Relaxed structures: YSc2AlN4

A uniaxial stress strained YSc2AlN4 along [100]. Positive strain is tensile. Indices refer to the conventional cell of the ordered crystal (I4/mmm). On the tetragonal axes of the simpler crystal in which Al and Y aren't told apart, [100] is of the type <110>. The atoms and the rest of the lattice relaxed, so that the only stress is the imposed one.

YSc2AlN4 (I4/mmm), unstable to distortion according to a learned potential, relaxed in PBEsol (VASP):
{"group": "I4/mmm", "cell": {"a": 4.567, "c": 8.779}, "sites": [["Al", "2b", 0, 0, 0.5], ["N", "4c", 0, 0.5, 0], ["N", "4e", 0, 0, 0.2694], ["Sc", "4d", 0, 0.5, 0.25], ["Y", "2a", 0, 0, 0]]}

YSc2AlN4 (I4/mmm), +1% uniaxial strain along [100], relaxed in PBEsol (VASP):
{"group": "Immm", "cell": {"a": 4.559, "b": 4.612, "c": 8.759}, "sites": [["Al", "2c", 0, 0, 0.5], ["N", "2b", 0, 0.5, 0.5], ["N", "2d", 0, 0.5, 0], ["N", "4i", 0, 0, 0.2695], ["Sc", "4j", 0, 0.5, 0.2497], ["Y", "2a", 0, 0, 0]]}

YSc2AlN4 (I4/mmm), +2% uniaxial strain along [100], relaxed in PBEsol (VASP):
{"group": "Immm", "cell": {"a": 4.551, "b": 4.658, "c": 8.74}, "sites": [["Al", "2c", 0, 0, 0.5], ["N", "2b", 0, 0.5, 0.5], ["N", "2d", 0, 0.5, 0], ["N", "4i", 0, 0, 0.2697], ["Sc", "4j", 0, 0.5, 0.2494], ["Y", "2a", 0, 0, 0]]}

YSc2AlN4 (I4/mmm), +3% uniaxial strain along [100], relaxed in PBEsol (VASP):
{"group": "Immm", "cell": {"a": 4.544, "b": 4.704, "c": 8.723}, "sites": [["Al", "2c", 0, 0, 0.5], ["N", "2b", 0, 0.5, 0.5], ["N", "2d", 0, 0.5, 0], ["N", "4i", 0, 0, 0.2699], ["Sc", "4j", 0, 0.5, 0.2491], ["Y", "2a", 0, 0, 0]]}

YSc2AlN4 (I4/mmm), +3% uniaxial strain along [100], other dimensions held, relaxed in PBEsol (VASP):
{"group": "Immm", "cell": {"a": 4.567, "b": 4.704, "c": 8.779}, "sites": [["Al", "2c", 0, 0, 0.5], ["N", "2b", 0, 0.5, 0.5], ["N", "2d", 0, 0.5, 0], ["N", "4i", 0, 0, 0.2697], ["Sc", "4j", 0, 0.5, 0.2492], ["Y", "2a", 0, 0, 0]]}
